Relaxed structures: WMoS3Se

The amount of Cl in WMoS3Se was varied, by putting it in place of one S atom (site 2 of 3) in cells of 24 and 12 atoms. In each cell the atoms and the lattice relaxed.

Cl substituting for S (site 2 of 3) in WMoS3Se (P3m1), 8.33% Cl, relaxed in PBE+D3(BJ) (VASP):
{"group": "P3m1", "cell": {"a": 6.355, "c": 12.286}, "sites": [["Cl", "1a", 0, 0, 0.1155], ["Mo", "1a", 0, 0, 0.742], ["Mo", "3d", 0.0004, 0.5002, 0.7418], ["S", "1a", 0, 0, 0.3795], ["S", "1b", "1/3", "2/3", 0.6161], ["S", "3d", 0.0011, 0.5006, 0.126], ["S", "3d", 0.3331, 0.1666, 0.6164], ["S", "3d", 0.5015, 0.0029, 0.3824], ["Se", "1b", "1/3", "2/3", 0.8827], ["Se", "3d", 0.3336, 0.1668, 0.8824], ["W", "1b", "1/3", "2/3", 0.2542], ["W", "3d", 0.3374, 0.1687, 0.2544]]}

Cl substituting for S (site 2 of 3) in WMoS3Se (P3m1), 16.7% Cl, spin-polarized, relaxed in PBE+D3(BJ) (VASP):
12
Lattice="3.1729 0 0 -1.5864 2.7478 0 0 0 24.9322" pbc="T T T"
Cl 1.586 0.916 1.498
W 0 1.832 3.319
S 1.586 0.916 4.846
S 0 1.832 7.781
Mo 1.586 0.916 9.325
Se 0 1.832 11.051
S 1.586 0.916 14.022
W 0 1.832 15.59
S 1.586 0.916 17.159
S 0 1.832 20.062
Mo 1.586 0.916 21.606
Se 0 1.832 23.334
